Relaxed structures: Ga3P2As

Films of Ga3P2As with (11-20) faces were cut to different thicknesses. Each has the bulk's composition, and bare surfaces. Indices refer to the conventional cell of the ordered crystal (P3m1). On the cubic axes of the simpler crystal in which P and As aren't told apart, (11-20) is of the type {110}. The in-plane lattice was held at the bulk's, and all atoms relaxed.

The (11-20) surface of Ga3P2As (P3m1), 3.9 Å film, relaxed in PBEsol (Quantum ESPRESSO):
12
Lattice="9.5434 0 0 0 6.7482 0 0 0 14.9481" pbc="T T F"
As 7.274 3.545 6.159
P 0.931 1.277 6.337
P 4.087 5.813 6.333
Ga 3.057 0.952 7.218
Ga 9.45 3.187 7.185
Ga 6.218 5.471 7.203
Ga 6.218 2.096 7.745
Ga 3.057 4.326 7.73
Ga 9.45 6.561 7.763
P 4.087 2.439 8.615
P 0.931 4.651 8.611
As 7.274 0.17 8.789

The (11-20) surface of Ga3P2As (P3m1), 3.9 Å film, relaxed in WC (GPAW):
12
Lattice="9.6124 0 0 0 6.7976 0 0 0 14.9481" pbc="T T F"
As 7.327 3.572 6.156
P 0.938 1.29 6.319
P 4.119 5.856 6.314
Ga 3.078 0.957 7.22
Ga 9.513 3.211 7.188
Ga 6.264 5.507 7.206
Ga 6.264 2.108 7.742
Ga 3.078 4.356 7.728
Ga 9.513 6.61 7.76
P 4.119 2.457 8.634
P 0.938 4.689 8.629
As 7.327 0.173 8.792

The (11-20) surface of Ga3P2As (P3m1), 5.8 Å film, relaxed in PBEsol (Quantum ESPRESSO):
18
Lattice="9.5434 0 0 0 6.7482 0 0 0 16.8961" pbc="T T F"
As 7.142 3.324 6.18
P 0.829 1.126 6.322
P 3.927 5.621 6.325
Ga 6.192 5.456 6.817
Ga 3.073 0.961 6.887
Ga 9.469 3.204 6.866
Ga 0.207 0.191 8.448
As 7.277 0.165 8.448
P 4.082 2.42 8.448
Ga 6.466 2.489 8.448
P 0.913 4.653 8.448
Ga 3.297 4.679 8.448
Ga 3.073 0.961 10.01
Ga 9.469 3.204 10.03
Ga 6.192 5.456 10.079
P 0.829 1.126 10.574
P 3.927 5.621 10.571
As 7.142 3.324 10.716

The (11-20) surface of Ga3P2As (P3m1), 5.8 Å film, relaxed in WC (GPAW):
18
Lattice="9.6124 0 0 0 6.7976 0 0 0 16.8961" pbc="T T F"
As 7.192 3.35 6.174
P 0.83 1.131 6.304
P 3.957 5.658 6.307
Ga 6.241 5.496 6.813
Ga 3.094 0.967 6.876
Ga 9.532 3.228 6.856
Ga 0.205 0.197 8.448
As 7.331 0.169 8.448
P 4.114 2.439 8.448
Ga 6.519 2.508 8.448
P 0.921 4.69 8.448
Ga 3.325 4.719 8.448
Ga 3.094 0.967 10.02
Ga 9.532 3.228 10.04
Ga 6.241 5.496 10.083
P 0.83 1.131 10.592
P 3.957 5.658 10.589
As 7.192 3.35 10.723

The (11-20) surface of Ga3P2As (P3m1), 7.8 Å film, relaxed in PBEsol (Quantum ESPRESSO):
24
Lattice="9.5434 0 0 0 6.7482 0 0 0 18.8442" pbc="T T F"
As 7.156 3.334 6.124
P 0.816 1.12 6.328
P 3.926 5.621 6.322
Ga 6.169 5.403 6.897
Ga 3.03 0.916 6.992
Ga 9.435 3.163 6.968
Ga 6.395 2.391 8.277
Ga 0.138 0.106 8.353
Ga 3.26 4.607 8.354
As 7.231 0.107 8.498
P 4.039 2.367 8.498
P 0.894 4.605 8.501
P 0.894 1.231 10.343
As 7.231 3.481 10.346
P 4.039 5.741 10.346
Ga 3.26 1.233 10.49
Ga 0.138 3.48 10.491
Ga 6.395 5.765 10.567
Ga 6.169 2.029 11.947
Ga 3.03 4.29 11.852
Ga 9.435 6.537 11.876
P 3.926 2.247 12.522
P 0.816 4.494 12.516
As 7.156 6.708 12.72

The (11-20) surface of Ga3P2As (P3m1), 7.8 Å film, relaxed in WC (GPAW):
24
Lattice="9.6124 0 0 0 6.7976 0 0 0 18.8442" pbc="T T F"
As 7.205 3.36 6.112
P 0.819 1.126 6.301
P 3.958 5.66 6.294
Ga 6.216 5.441 6.894
Ga 3.051 0.92 6.98
Ga 9.496 3.183 6.957
Ga 0.135 0.109 8.343
Ga 6.447 2.408 8.272
Ga 3.286 4.644 8.343
As 7.285 0.11 8.497
P 4.07 2.385 8.497
P 0.9 4.64 8.498
P 0.9 1.241 10.346
As 7.285 3.509 10.347
P 4.07 5.784 10.347
Ga 3.286 1.245 10.501
Ga 0.135 3.508 10.501
Ga 6.447 5.807 10.572
Ga 6.216 2.042 11.95
Ga 3.051 4.318 11.864
Ga 9.496 6.582 11.887
P 0.819 4.525 12.543
P 3.958 2.261 12.55
As 7.205 6.759 12.732
